Crystal record: NdW2Fe10 (Immm)

The starting structure is Materials Project mp-1220607.

VASP relaxed the atoms and the lattice in PBE, with PBE PAW potentials (Fe_pv, Nd_3, W_sv), a 520 eV cutoff, Gaussian smearing of 0.1 eV and 6×6×6 k-points along the computed cell's own vectors. The spins are collinear and spin–orbit coupling is left out, so no moment has an orbital part. An atom's moment is the part within a sphere round it, so the atoms' moments needn't add up to the cell's. In a test, such moments on V to Ni lay typically 0.2 to 0.4 μB from measured ordered moments. In a test, a search of spin orders like the one below ended with antiparallel spins for three in four known antiferromagnets, and with parallel ones for seven in eight ferromagnets.

Computing times, on virtual CPUs of a shared server
Method | k-points | Work | Runs | Total CPU time
PBE (VASP) | 6×6×6 | 1 cell of 13 atoms, relaxed | 6 | 35 h
A total includes any relaxation, mostly from another method's geometry, and further runs for band edges, spin states, other properties or references, whose cells and meshes can differ.

The 4f electrons of Nd are frozen in the core, as in Nd³⁺, so no computed moment includes theirs. By Hund's rules the free ion has 3.27 μB, from spin and orbit together, and a crystal's field can lower that. The PBE formation energy is against the pure elements, each relaxed by the same method, and has no fitted corrections. In a test on known compounds, such values lay typically 0.05 eV per atom from measured enthalpies, and over 0.18 in one case of ten.

Net spin moment of the 13-atom cell, without the 4f electrons of Nd: PBE gives 18.43 μB
Formation energy: PBE gives 0.034 eV/atom
Volume: PBE gives 13.56 Å³ per atom

In PBE the state given has antiparallel spins that don't cancel, and no gap or one of under 0.1 eV. Its spins started with sizes of 3 μB on Fe. The crystal was first relaxed from a start with parallel spins, and one other pattern of signs was then tried at that geometry. The first state is the one given. The other had antiparallel spins that don't cancel, with a net moment of 14.89 μB for this cell, and lay 38 meV per atom of Fe above it. An order that wasn't tried may lie lower. The relaxation kept the symmetry of the atoms and their starting spins. Any distortions of under 0.02 Å were then averaged out.

As the formation energy is positive, the crystal is unstable against its elements in this method.

The crystal is orthorhombic (Immm). Its 13-atom cell in fractional coordinates:
a, b, c = 6.561, 6.561, 6.561 Å; α, β, γ = 138.04°, 98°, 96.73°
Fe 0.2267 0.5 0.7267
Fe 0.7733 0.5 0.2733
Fe 0.2308 0.7308 0.5
Fe 0.7692 0.2692 0.5
Fe 0 0 0.5
Fe 0 0.5 0
Fe 0.5 0.5 0.5
Fe 0.5 0 0
Fe 0.6401 0 0.6401
Fe 0.3599 0 0.3599
Nd 0 0 0
W 0.644 0.644 0
W 0.356 0.356 0

Spin moments in μB, without the 4f electrons of Nd, in the same order of atoms:
PBE: 2.14 2.14 1.93 1.93 1.72 1.72 1.72 1.72 2.50 2.50 −0.19 −0.39 −0.39